Crystal record: Sc4BiAs2Te (Cmmm)

This crystal was derived from Sc4Bi3Te (Cmmm) by replacing 66.7% of the Bi by As in an ordered pattern.

Method
Structure relaxed by r2SCAN in our DFT code. Relaxed separately: the hybrid HSE06 (our DFT code), PBEsol (our DFT code) and the machine-learned potential PET-MAD-S 1.6.

Computing times, on virtual CPUs of a shared AMD EPYC server
Method | k-points | One run
r2SCAN (our DFT code) | 5×5×8 | 49 s on 1 CPU
PBEsol (our DFT code) | 5×5×8 | 26 s on 1 CPU
r2SCAN+SOC (our DFT code) | 5×5×8 | 57 s on 2 CPUs
MS1 (VASP) | 5×5×8 | not given
HSE06 (our DFT code) | 4×4×7 | 40 s on 4 CPUs
PET-MAD-S 1.6 | n/a | under 1 s on 1 CPU
One run is the wall time to compute the 8-atom cell from scratch, at fixed geometry with those k-points, plus any analysis of its bands, orbitals and charges, which differs between methods.

HSE06 tends to make a metal's bands too wide and its moments too large, so a GGA is often nearer to measurement. The density of states is a broadened average over interpolated bands, and can be 20% or more from the value at the Fermi level itself.

Structure
data_Sc4BiAs2Te
_symmetry_space_group_name_H-M 'Cmmm'
_symmetry_Int_Tables_number 65
_cell_length_a 8.093
_cell_length_b 11.444
_cell_length_c 4.047
_cell_angle_alpha 90
_cell_angle_beta 90
_cell_angle_gamma 90
loop_
_atom_site_label
_atom_site_fract_x
_atom_site_fract_y
_atom_site_fract_z
Sc1 0.2509 0 0
Sc2 0 0.2505 0.5
Te1 0 0 0.5
Bi1 0 0.5 0.5
As1 0.25 0.25 0

Stability
At 0 K, r2SCAN finds no imaginary vibration at the zone centre. Its r2SCAN energy of mixing from Sc4Bi3Te and Sc4As3Te in the Cmmm structure is +89 meV/atom.

Properties
Property | r2SCAN | HSE06 | PBEsol | PET-MAD-S 1.6
Formation energy (eV/atom) | −1.283 | −1.274 | −1.125 | −1.282
Volume per atom (Å³) | 23.42 | 23.22 | 22.59 | 23.39
Bulk modulus (GPa) | n/a | 79 | 79 | 71
Density of states within 0.4 eV of E_F (states/eV per atom) | 0.32 | 0.26 | 0.33 | n/a
Shear modulus (GPa) | n/a | 50 | 47 | 46
Debye temperature from elasticity (K) | n/a | 336 | 325 | 321

It has no band gap in r2SCAN, and the states at the Fermi level are mainly Sc d. It has none in HSE06 either.